Relaxed structures: RbKAu2SeS

Biaxial strain was applied to RbKAu2SeS in the (001) plane. Positive strain is tensile. Indices refer to the conventional cell of the ordered crystal (Amm2). The atoms and the rest of the lattice relaxed, so that the only stress is the imposed one.

RbKAu2SeS (Amm2), relaxed in PBEsol (our DFT code):
{"group": "Amm2", "cell": {"a": 6.592, "b": 6.543, "c": 8.209}, "sites": [["Au", "4c", 0.2564, 0, 0.3727], ["K", "2b", 0.5, 0, 0.7361], ["Rb", "2a", 0, 0, 0.0057], ["S", "2b", 0.5, 0, 0.1714], ["Se", "2a", 0, 0, 0.5845]]}

RbKAu2SeS (Amm2), relaxed in r2SCAN+SOC (our DFT code):
{"group": "Amm2", "cell": {"a": 6.708, "b": 6.615, "c": 8.205}, "sites": [["Au", "4c", 0.2572, 0, 0.3726], ["K", "2b", 0.5, 0, 0.7386], ["Rb", "2a", 0, 0, 0.005], ["S", "2b", 0.5, 0, 0.1728], ["Se", "2a", 0, 0, 0.5816]]}

RbKAu2SeS (Amm2), relaxed in SCAN+rVV10 (VASP):
{"group": "Amm2", "cell": {"a": 6.642, "b": 6.53, "c": 8.094}, "sites": [["Au", "4c", 0.257, 0, 0.3725], ["K", "2b", 0.5, 0, 0.7415], ["Rb", "2a", 0, 0, 0.0034], ["S", "2b", 0.5, 0, 0.1714], ["Se", "2a", 0, 0, 0.5819]]}

RbKAu2SeS (Amm2), -1% biaxial strain in the (001) plane, relaxed in r2SCAN (our DFT code):
{"group": "Amm2", "cell": {"a": 6.653, "b": 6.546, "c": 8.256}, "sites": [["Au", "4c", 0.2565, 0, 0.3729], ["K", "2b", 0.5, 0, 0.7369], ["Rb", "2a", 0, 0, 0.0046], ["S", "2b", 0.5, 0, 0.172], ["Se", "2a", 0, 0, 0.584]]}

RbKAu2SeS (Amm2), -1% biaxial strain in the (001) plane, relaxed in PBEsol (our DFT code):
{"group": "Amm2", "cell": {"a": 6.523, "b": 6.479, "c": 8.254}, "sites": [["Au", "4c", 0.2559, 0, 0.3727], ["K", "2b", 0.5, 0, 0.7357], ["Rb", "2a", 0, 0, 0.0053], ["S", "2b", 0.5, 0, 0.1708], ["Se", "2a", 0, 0, 0.586]]}

RbKAu2SeS (Amm2), -1% biaxial strain in the (001) plane, relaxed in r2SCAN+SOC (our DFT code):
{"group": "Amm2", "cell": {"a": 6.644, "b": 6.549, "c": 8.261}, "sites": [["Au", "4c", 0.2567, 0, 0.3729], ["K", "2b", 0.5, 0, 0.7375], ["Rb", "2a", 0, 0, 0.0042], ["S", "2b", 0.5, 0, 0.1727], ["Se", "2a", 0, 0, 0.5829]]}

RbKAu2SeS (Amm2), -1% biaxial strain in the (001) plane, relaxed in SCAN+rVV10 (VASP):
{"group": "Amm2", "cell": {"a": 6.577, "b": 6.465, "c": 8.151}, "sites": [["Au", "4c", 0.2565, 0, 0.3727], ["K", "2b", 0.5, 0, 0.7409], ["Rb", "2a", 0, 0, 0.0022], ["S", "2b", 0.5, 0, 0.1713], ["Se", "2a", 0, 0, 0.5833]]}

RbKAu2SeS (Amm2), -0.5% biaxial strain in the (001) plane, relaxed in r2SCAN (our DFT code):
{"group": "Amm2", "cell": {"a": 6.687, "b": 6.579, "c": 8.23}, "sites": [["Au", "4c", 0.2568, 0, 0.3728], ["K", "2b", 0.5, 0, 0.7371], ["Rb", "2a", 0, 0, 0.005], ["S", "2b", 0.5, 0, 0.1721], ["Se", "2a", 0, 0, 0.5833]]}

RbKAu2SeS (Amm2), -0.5% biaxial strain in the (001) plane, relaxed in PBEsol (our DFT code):
{"group": "Amm2", "cell": {"a": 6.556, "b": 6.511, "c": 8.233}, "sites": [["Au", "4c", 0.2562, 0, 0.3727], ["K", "2b", 0.5, 0, 0.7359], ["Rb", "2a", 0, 0, 0.0055], ["S", "2b", 0.5, 0, 0.1711], ["Se", "2a", 0, 0, 0.5853]]}

RbKAu2SeS (Amm2), -0.5% biaxial strain in the (001) plane, relaxed in r2SCAN+SOC (our DFT code):
{"group": "Amm2", "cell": {"a": 6.678, "b": 6.582, "c": 8.233}, "sites": [["Au", "4c", 0.2569, 0, 0.3728], ["K", "2b", 0.5, 0, 0.7379], ["Rb", "2a", 0, 0, 0.0047], ["S", "2b", 0.5, 0, 0.1728], ["Se", "2a", 0, 0, 0.5822]]}

RbKAu2SeS (Amm2), -0.5% biaxial strain in the (001) plane, relaxed in SCAN+rVV10 (VASP):
{"group": "Amm2", "cell": {"a": 6.61, "b": 6.497, "c": 8.123}, "sites": [["Au", "4c", 0.2568, 0, 0.3726], ["K", "2b", 0.5, 0, 0.7412], ["Rb", "2a", 0, 0, 0.0028], ["S", "2b", 0.5, 0, 0.1714], ["Se", "2a", 0, 0, 0.5825]]}

RbKAu2SeS (Amm2), +0.5% biaxial strain in the (001) plane, relaxed in r2SCAN (our DFT code):
{"group": "Amm2", "cell": {"a": 6.754, "b": 6.645, "c": 8.172}, "sites": [["Au", "4c", 0.2571, 0, 0.3725], ["K", "2b", 0.5, 0, 0.739], ["Rb", "2a", 0, 0, 0.0056], ["S", "2b", 0.5, 0, 0.172], ["Se", "2a", 0, 0, 0.5817]]}

RbKAu2SeS (Amm2), +0.5% biaxial strain in the (001) plane, relaxed in PBEsol (our DFT code):
{"group": "Amm2", "cell": {"a": 6.622, "b": 6.577, "c": 8.182}, "sites": [["Au", "4c", 0.2567, 0, 0.3726], ["K", "2b", 0.5, 0, 0.7366], ["Rb", "2a", 0, 0, 0.0061], ["S", "2b", 0.5, 0, 0.1714], ["Se", "2a", 0, 0, 0.5838]]}

RbKAu2SeS (Amm2), +0.5% biaxial strain in the (001) plane, relaxed in r2SCAN+SOC (our DFT code):
{"group": "Amm2", "cell": {"a": 6.745, "b": 6.648, "c": 8.174}, "sites": [["Au", "4c", 0.2574, 0, 0.3725], ["K", "2b", 0.5, 0, 0.739], ["Rb", "2a", 0, 0, 0.0054], ["S", "2b", 0.5, 0, 0.1729], ["Se", "2a", 0, 0, 0.5808]]}

RbKAu2SeS (Amm2), +0.5% biaxial strain in the (001) plane, relaxed in SCAN+rVV10 (VASP):
{"group": "Amm2", "cell": {"a": 6.677, "b": 6.563, "c": 8.069}, "sites": [["Au", "4c", 0.257, 0, 0.3724], ["K", "2b", 0.5, 0, 0.7418], ["Rb", "2a", 0, 0, 0.0038], ["S", "2b", 0.5, 0, 0.1717], ["Se", "2a", 0, 0, 0.5811]]}

RbKAu2SeS (Amm2), +1% biaxial strain in the (001) plane, relaxed in r2SCAN (our DFT code):
{"group": "Amm2", "cell": {"a": 6.788, "b": 6.678, "c": 8.144}, "sites": [["Au", "4c", 0.2573, 0, 0.3723], ["K", "2b", 0.5, 0, 0.7394], ["Rb", "2a", 0, 0, 0.006], ["S", "2b", 0.5, 0, 0.1721], ["Se", "2a", 0, 0, 0.581]]}

RbKAu2SeS (Amm2), +1% biaxial strain in the (001) plane, relaxed in PBEsol (our DFT code):
{"group": "Amm2", "cell": {"a": 6.655, "b": 6.609, "c": 8.152}, "sites": [["Au", "4c", 0.257, 0, 0.3725], ["K", "2b", 0.5, 0, 0.7372], ["Rb", "2a", 0, 0, 0.0065], ["S", "2b", 0.5, 0, 0.1714], ["Se", "2a", 0, 0, 0.5831]]}

RbKAu2SeS (Amm2), +1% biaxial strain in the (001) plane, relaxed in r2SCAN+SOC (our DFT code):
{"group": "Amm2", "cell": {"a": 6.778, "b": 6.681, "c": 8.146}, "sites": [["Au", "4c", 0.2575, 0, 0.3724], ["K", "2b", 0.5, 0, 0.7394], ["Rb", "2a", 0, 0, 0.0058], ["S", "2b", 0.5, 0, 0.1731], ["Se", "2a", 0, 0, 0.5801]]}

RbKAu2SeS (Amm2), +1% biaxial strain in the (001) plane, relaxed in SCAN+rVV10 (VASP):
{"group": "Amm2", "cell": {"a": 6.71, "b": 6.595, "c": 8.038}, "sites": [["Au", "4c", 0.2573, 0, 0.3723], ["K", "2b", 0.5, 0, 0.7423], ["Rb", "2a", 0, 0, 0.0043], ["S", "2b", 0.5, 0, 0.1717], ["Se", "2a", 0, 0, 0.5804]]}

RbKAu2SeS (Amm2), +1% biaxial strain in the (001) plane, other dimensions held, relaxed in r2SCAN (our DFT code):
{"group": "Amm2", "cell": {"a": 6.788, "b": 6.678, "c": 8.202}, "sites": [["Au", "4c", 0.257, 0, 0.3726], ["K", "2b", 0.5, 0, 0.7377], ["Rb", "2a", 0, 0, 0.0061], ["S", "2b", 0.5, 0, 0.1739], ["Se", "2a", 0, 0, 0.5803]]}

RbKAu2SeS (Amm2), +1% biaxial strain in the (001) plane, other dimensions held, relaxed in PBEsol (our DFT code):
{"group": "Amm2", "cell": {"a": 6.655, "b": 6.609, "c": 8.21}, "sites": [["Au", "4c", 0.2567, 0, 0.3728], ["K", "2b", 0.5, 0, 0.7353], ["Rb", "2a", 0, 0, 0.0068], ["S", "2b", 0.5, 0, 0.1733], ["Se", "2a", 0, 0, 0.5824]]}

RbKAu2SeS (Amm2), +1% biaxial strain in the (001) plane, other dimensions held, relaxed in r2SCAN+SOC (our DFT code):
{"group": "Amm2", "cell": {"a": 6.778, "b": 6.681, "c": 8.202}, "sites": [["Au", "4c", 0.2573, 0, 0.3726], ["K", "2b", 0.5, 0, 0.7378], ["Rb", "2a", 0, 0, 0.0059], ["S", "2b", 0.5, 0, 0.1748], ["Se", "2a", 0, 0, 0.5794]]}

RbKAu2SeS (Amm2), +1% biaxial strain in the (001) plane, other dimensions held, relaxed in SCAN+rVV10 (VASP):
{"group": "Amm2", "cell": {"a": 6.71, "b": 6.595, "c": 8.09}, "sites": [["Au", "4c", 0.2572, 0, 0.3724], ["K", "2b", 0.5, 0, 0.7415], ["Rb", "2a", 0, 0, 0.0044], ["S", "2b", 0.5, 0, 0.1729], ["Se", "2a", 0, 0, 0.5796]]}
